Monoclinic NbZrCoSi2 from first principles

This crystal was built from HfZrCoSi2 (C2/m) by replacing Hf by Nb.

VASP relaxed the cell in r2SCAN, with PBE PAW potentials (Si, Co, Zr_sv, Nb_sv), a 450 eV cutoff, Gaussian smearing of 0.1 eV. A copy was also relaxed with PBEsol (VASP) and the machine-learned potential PET-OMat-S.

Computing times, on virtual CPUs of a shared AMD EPYC server
Method | k-points | One run
r2SCAN (VASP) | 8×8×4 | not given
r2SCAN (GPAW) | 8×8×4 | 4.7 min on 8 CPUs
PBEsol (VASP) | 8×8×4 | not given
MS-PBEl (VASP) | 8×8×4 | not given
PET-OMat-S | n/a | under 1 s on 1 CPU
One run is the wall time to compute the 10-atom cell from scratch, at fixed geometry with those k-points, plus any analysis of its bands, orbitals and charges, which differs between methods.

The properties listed below are for a state with no moment on Co. The density of states is a broadened average over interpolated bands, and can be 20% or more from the value at the Fermi level itself.

The crystal is monoclinic (C2/m). Its primitive cell in POSCAR format:
NbZrCoSi2
1.0
4.9714 -1.8518 0.0475
4.9714 1.8518 0.0475
-4.4357 0 8.0777
Si Co Zr Nb
4 2 2 2
Direct
0.3622 0.3622 0.9349
0.6378 0.6378 0.0651
0.489 0.489 0.6274
0.511 0.511 0.3726
0.2771 0.2771 0.123
0.7229 0.7229 0.877
0.1938 0.1938 0.6076
0.8062 0.8062 0.3924
0.006 0.006 0.1728
0.994 0.994 0.8272

At 0 K, PET-OMat-S finds no imaginary vibration in a supercell of 40 atoms.

Method | Formation energy (eV/atom) | Volume per atom (Å³) | Bulk modulus (GPa) | Density of states at E_F (states/eV per atom)
r2SCAN | −0.789 | 14.95 | n/a | 0.46
PBEsol | −0.869 | 14.74 | n/a | 0.52
PET-OMat-S | −0.786 | 15.18 | 173 | n/a

It has no band gap in r2SCAN, and the states at the Fermi level are mainly Co d and Nb d.